Trigonal PbHg5S2Te4 from first principles

PbHg5S2Te4 was modelled from CdHg5S2Te4 (P3m1; itself made from HgTe by substitution) by replacing Cd by Pb.

PBEsol: plane-wave DFT (VASP), gave the structure
PET-OMat-S: machine-learned potential, relaxed for itself
r2SCAN: meta-GGA DFT (VASP), relaxed for itself
CAM-B3LYP: hybrid DFT (VASP), relaxed for itself

Computing times, on virtual CPUs of a shared Intel Xeon server
Method | k-points | One run
PBEsol (VASP) | 7×7×1 | 2.5 min on 1 CPU
r2SCAN (VASP) | 7×7×1 | 4.3 min on 4 CPUs
CAM-B3LYP (VASP) | 4×4×1 | 6.7 min on 16 CPUs
PET-OMat-S | n/a | under 1 s on 1 CPU
One run is the wall time to compute the 12-atom cell from scratch, at fixed geometry with those k-points, plus any analysis of its bands, orbitals and charges, which differs between methods. Semilocal runs correct the energies, forces and stresses of CAM-B3LYP (VASP) for a coarse k-mesh, and a single run's time leaves them out.

A machine-learned potential finds that this structure, once disturbed, distorts and gains at least 31 meV per atom. Spin-orbit coupling is left out of the properties listed below, though the crystal holds Hg, Pb and Te. The formation energy's elemental references include the S8 molecule. CAM-B3LYP is a long-range-corrected hybrid that was made for molecules, and leaves out a solid's screening. CAM-B3LYP typically makes a semiconductor's gap 2.5 eV too wide.

The crystal is trigonal (P3m1). Its primitive cell in POSCAR format:
PbHg5S2Te4
1.0
4.4495 0 0
-2.2248 3.8534 0
0 0 23.0241
S Pb Te Hg
2 1 4 5
Direct
0 0 0.6481
0.3333 0.6667 0.7875
0.6667 0.3333 0.3452
0 0 0.1064
0.3333 0.6667 0.2748
0.6667 0.3333 0.4892
0.6667 0.3333 0.9385
0 0 0.9837
0.3333 0.6667 0.151
0 0 0.537
0.3333 0.6667 0.6744
0.6667 0.3333 0.8141

At 0 K, PBEsol finds a vibration that is very soft or unstable.

Property | PBEsol | PET-OMat-S | r2SCAN | CAM-B3LYP
Band gap (eV) | 0.00 | n/a | 0.00 | 1.99
Formation energy (eV/atom) | −0.101 | −0.119 | n/a | n/a
Volume per atom (Å³) | 32.90 | 35.01 | 33.86 | 33.87
Highest TO phonon at Γ (cm⁻¹) | 243 | 229 | 239 | n/a

It has no band gap in PBEsol.